Relaxed structures: Ba2FeNbO6

In Ba2FeNbO6, one Nb atom in 4 was replaced by Ti, Hf or Ta. All runs used one cell of 40 atoms, in which the atoms and the lattice relaxed.

Ba2FeNbO6 (P4/mmm), spin-polarized, not the ground state, relaxed in PBEsol:
{"group": "P4/mmm", "cell": {"a": 3.984, "c": 8.203}, "sites": [["Ba", "2h", 0.5, 0.5, 0.2288], ["Fe", "1a", 0, 0, 0], ["Nb", "1b", 0, 0, 0.5], ["O", "2e", 0, 0.5, 0.5], ["O", "2f", 0, 0.5, 0], ["O", "2g", 0, 0, 0.2608]]}

Ti substituting for Nb in Ba2FeNbO6 (P4/mmm), 1 in 4, spin-polarized, not the ground state, relaxed in PBEsol:
{"group": "Imm2", "cell": {"a": 7.953, "b": 16.136, "c": 7.954}, "sites": [["Ba", "8e", 0.247, 0.3666, 0.2894], ["Ba", "8e", 0.247, 0.3666, 0.7835], ["Fe", "4d", 0, 0.25, 0.0365], ["Fe", "4d", 0, 0.2507, 0.5365], ["Nb", "2a", 0, 0, 0.0363], ["Nb", "2a", 0, 0, 0.5363], ["Nb", "2b", 0, 0.5, 0.0364], ["O", "2a", 0, 0, 0.287], ["O", "2a", 0, 0, 0.786], ["O", "2b", 0, 0.5, 0.2861], ["O", "2b", 0, 0.5, 0.7869], ["O", "4c", 0.2495, 0, 0.5366], ["O", "4c", 0.2496, 0, 0.0365], ["O", "4d", 0, 0.1215, 0.5365], ["O", "4d", 0, 0.1222, 0.0365], ["O", "4d", 0, 0.2497, 0.2859], ["O", "4d", 0, 0.2497, 0.787], ["O", "4d", 0, 0.3778, 0.0365], ["O", "4d", 0, 0.3792, 0.5365], ["O", "8e", 0.25, 0.2503, 0.0365], ["Ti", "2b", 0, 0.5, 0.5364]]}

Hf substituting for Nb in Ba2FeNbO6 (P4/mmm), 1 in 4, spin-polarized, not the ground state, relaxed in PBEsol:
{"group": "Imm2", "cell": {"a": 8.027, "b": 16.24, "c": 8.027}, "sites": [["Ba", "8e", 0.2494, 0.135, 0.2866], ["Ba", "8e", 0.2494, 0.135, 0.7854], ["Fe", "4d", 0, 0.2495, 0.536], ["Fe", "4d", 0, 0.25, 0.036], ["Hf", "2a", 0, 0, 0.536], ["Nb", "2a", 0, 0, 0.036], ["Nb", "2b", 0, 0.5, 0.0361], ["Nb", "2b", 0, 0.5, 0.5361], ["O", "2a", 0, 0, 0.2805], ["O", "2a", 0, 0, 0.7915], ["O", "2b", 0, 0.5, 0.2878], ["O", "2b", 0, 0.5, 0.7841], ["O", "4c", 0.2445, 0.5, 0.036], ["O", "4c", 0.2481, 0.5, 0.536], ["O", "4d", 0, 0.1204, 0.036], ["O", "4d", 0, 0.128, 0.536], ["O", "4d", 0, 0.2507, 0.2787], ["O", "4d", 0, 0.2507, 0.7933], ["O", "4d", 0, 0.3778, 0.536], ["O", "4d", 0, 0.3796, 0.036], ["O", "8e", 0.2427, 0.2493, 0.036]]}

Ta substituting for Nb in Ba2FeNbO6 (P4/mmm), 1 in 4, spin-polarized, not the ground state, relaxed in PBEsol:
{"group": "I4/mmm", "cell": {"a": 7.97, "c": 16.438}, "sites": [["Ba", "16m", 0.2498, 0.2498, 0.3642], ["Fe", "4d", 0, 0.5, 0.25], ["Fe", "4e", 0, 0, 0.25], ["Nb", "2b", 0, 0, 0.5], ["Nb", "4c", 0, 0.5, 0], ["O", "4e", 0, 0, 0.1203], ["O", "4e", 0, 0, 0.3798], ["O", "8g", 0, 0.5, 0.1186], ["O", "8i", 0, 0.2492, 0], ["O", "8j", 0, 0.2496, 0.5], ["O", "16n", 0, 0.255, 0.25], ["Ta", "2a", 0, 0, 0]]}

Ta substituting for Nb in Ba2FeNbO6 (P4/mmm), 1 in 4, spin-polarized, not the ground state, relaxed in r2SCAN:
{"group": "I4/mmm", "cell": {"a": 8.062, "c": 16.555}, "sites": [["Ba", "16m", 0.2498, 0.2498, 0.3645], ["Fe", "4d", 0, 0.5, 0.25], ["Fe", "4e", 0, 0, 0.2495], ["Nb", "2b", 0, 0, 0.5], ["Nb", "4c", 0, 0.5, 0], ["O", "4e", 0, 0, 0.1186], ["O", "4e", 0, 0, 0.3817], ["O", "8g", 0, 0.5, 0.1183], ["O", "8i", 0, 0.2492, 0], ["O", "8j", 0, 0.2502, 0.5], ["O", "16n", 0, 0.2501, 0.2499], ["Ta", "2a", 0, 0, 0]]}
